Computed properties of YTl2BiSe3S (Pm)

This crystal was derived from YTl2BiS4 (P2/m) by replacing 75% of the S by Se in an ordered pattern.

Method
We optimised the atoms and lattice with plane-wave r2SCAN in our DFT code, keeping the symmetry. We then ran G0W0@PBEsol (VASP) on the result. For comparison we relaxed it with PBEsol (our DFT code).

Computing times, on virtual CPUs of a shared AMD EPYC server
Method | k-points | One run
r2SCAN (our DFT code) | 4×6×3 | 85 s on 1 CPU
PBEsol (our DFT code) | 4×6×3 | 46 s on 1 CPU
HSE06 (VASP) | 2×3×2 | not given
G0W0@PBEsol (VASP) | 2×4×2 | not given
evGW0@r2SCAN (VASP) | 2×4×2 | not given
One run is the wall time to compute the 8-atom cell from scratch, at fixed geometry with those k-points, plus any analysis of its bands, orbitals and charges, which differs between methods.

The G0W0@PBEsol gap is rough, as its basis and k-mesh aren't fully converged. Spin-orbit coupling is left out of the properties listed below, though the crystal holds Bi and Tl. The formation energy's elemental references include the S8 molecule.

Structure
{"space_group": "Pm (No. 6)", "abc_angstrom": [7.277, 4.176, 8.009], "angles": [90, 107.54, 90], "sites": [["Se", "1a", 0.2319, 0, 0.7069], ["S", "1a", 0.7781, 0, 0.3065], ["Se", "1b", 0.2526, 0.5, 0.2799], ["Se", "1b", 0.7423, 0.5, 0.7091], ["Y", "1b", 0.9939, 0.5, 0.4919], ["Tl", "1a", 0.9941, 0, 0.0047], ["Tl", "1b", 0.5054, 0.5, 0.0028], ["Bi", "1a", 0.5018, 0, 0.4981]]}

Stability
At 0 K, r2SCAN finds no imaginary vibration at the zone centre.

Properties
Band gap (eV): r2SCAN gives 0.91, G0W0@PBEsol gives 1.10, PBEsol gives 0.37
Formation energy (eV/atom): r2SCAN gives −1.082, PBEsol gives −0.915
Volume per atom (Å³): r2SCAN gives 29.01, PBEsol gives 27.74
Mean static permittivity: r2SCAN gives 47.3

In r2SCAN the gap is indirect; the valence edge is mainly Se p and S p; the conduction edge is mainly Tl p and Bi p. The self-consistent evGW0@r2SCAN in the program VASP gives a band gap of 1.10 eV.